Relaxed structures: Ga2AlN3

In Ga2AlN3, every N atom was replaced by P, As or Sb. Each began in the structure of Ga2AlN3, and the atoms and the lattice relaxed within its symmetry.

Ga2AlN3 (Cmc21), relaxed in r2SCAN (our DFT code):
{"group": "Cmc2_1", "cell": {"a": 9.469, "b": 5.464, "c": 5.123}, "sites": [["Al", "4a", 0, 0.3353, 0.9986], ["Ga", "8b", 0.1657, 0.1679, 0.4986], ["N", "4a", 0, 0.3417, 0.3683], ["N", "8b", 0.1626, 0.1706, 0.8804]]}

Ga2AlN3 (Cmc21), relaxed in BEEF-vdW (VASP):
{"group": "Cmc2_1", "cell": {"a": 9.583, "b": 5.529, "c": 5.189}, "sites": [["Al", "4a", 0, 0.3356, 0.9987], ["Ga", "8b", 0.1655, 0.1682, 0.4988], ["N", "4a", 0, 0.3434, 0.3668], ["N", "8b", 0.1619, 0.1713, 0.881]]}

Ga2AlP3 (Cmc21), relaxed in r2SCAN (our DFT code):
{"group": "Cmc2_1", "cell": {"a": 11.554, "b": 6.668, "c": 6.345}, "sites": [["Al", "4a", 0, 0.3334, 0.0001], ["Ga", "8b", 0.1669, 0.1664, 0.5008], ["P", "4a", 0, 0.3325, 0.3744], ["P", "8b", 0.1669, 0.1665, 0.8745]]}

Ga2AlP3 (Cmc21), relaxed in PBEsol (our DFT code):
{"group": "Cmc2_1", "cell": {"a": 11.53, "b": 6.654, "c": 6.328}, "sites": [["Al", "4a", 0, 0.3334, 0.9999], ["Ga", "8b", 0.167, 0.1663, 0.5008], ["P", "4a", 0, 0.3319, 0.3748], ["P", "8b", 0.1671, 0.1664, 0.8744]]}

Ga2AlP3 (Cmc21), relaxed in BEEF-vdW (VASP):
{"group": "Cmc2_1", "cell": {"a": 11.664, "b": 6.732, "c": 6.409}, "sites": [["Al", "4a", 0, 0.3337, 0.0004], ["Ga", "8b", 0.1668, 0.1671, 0.5007], ["P", "4a", 0, 0.3345, 0.3729], ["P", "8b", 0.166, 0.1671, 0.8751]]}

Ga2AlAs3 (Cmc21), relaxed in r2SCAN (our DFT code):
{"group": "Cmc2_1", "cell": {"a": 11.995, "b": 6.923, "c": 6.59}, "sites": [["Al", "4a", 0, 0.3335, 0.0005], ["As", "4a", 0, 0.333, 0.3742], ["As", "8b", 0.1667, 0.1667, 0.8745], ["Ga", "8b", 0.1668, 0.1665, 0.5006]]}

Ga2AlAs3 (Cmc21), relaxed in PBEsol (our DFT code):
{"group": "Cmc2_1", "cell": {"a": 11.983, "b": 6.916, "c": 6.578}, "sites": [["Al", "4a", 0, 0.3335, 0.0003], ["As", "4a", 0, 0.3324, 0.3746], ["As", "8b", 0.1669, 0.1665, 0.8744], ["Ga", "8b", 0.1669, 0.1664, 0.5006]]}

Ga2AlAs3 (Cmc21), relaxed in BEEF-vdW (VASP):
{"group": "Cmc2_1", "cell": {"a": 12.199, "b": 7.042, "c": 6.706}, "sites": [["Al", "4a", 0, 0.3339, 0.0007], ["As", "4a", 0, 0.3348, 0.3728], ["As", "8b", 0.1659, 0.1675, 0.8752], ["Ga", "8b", 0.1665, 0.1667, 0.5006]]}

Ga2AlSb3 (Cmc21), relaxed in r2SCAN (our DFT code):
{"group": "Cmc2_1", "cell": {"a": 12.999, "b": 7.503, "c": 7.146}, "sites": [["Al", "4a", 0, 0.3331, 0.0007], ["Ga", "8b", 0.167, 0.1663, 0.5006], ["Sb", "4a", 0, 0.3315, 0.3756], ["Sb", "8b", 0.1674, 0.166, 0.8737]]}

Ga2AlSb3 (Cmc21), relaxed in PBEsol (our DFT code):
{"group": "Cmc2_1", "cell": {"a": 12.954, "b": 7.477, "c": 7.115}, "sites": [["Al", "4a", 0, 0.3331, 0.0005], ["Ga", "8b", 0.1671, 0.1661, 0.5005], ["Sb", "4a", 0, 0.3311, 0.376], ["Sb", "8b", 0.1676, 0.166, 0.8737]]}

Ga2AlSb3 (Cmc21), relaxed in BEEF-vdW (VASP):
{"group": "Cmc2_1", "cell": {"a": 13.22, "b": 7.631, "c": 7.28}, "sites": [["Al", "4a", 0, 0.3336, 0.0006], ["Ga", "8b", 0.1668, 0.1666, 0.5009], ["Sb", "4a", 0, 0.3332, 0.3738], ["Sb", "8b", 0.1666, 0.1668, 0.8744]]}
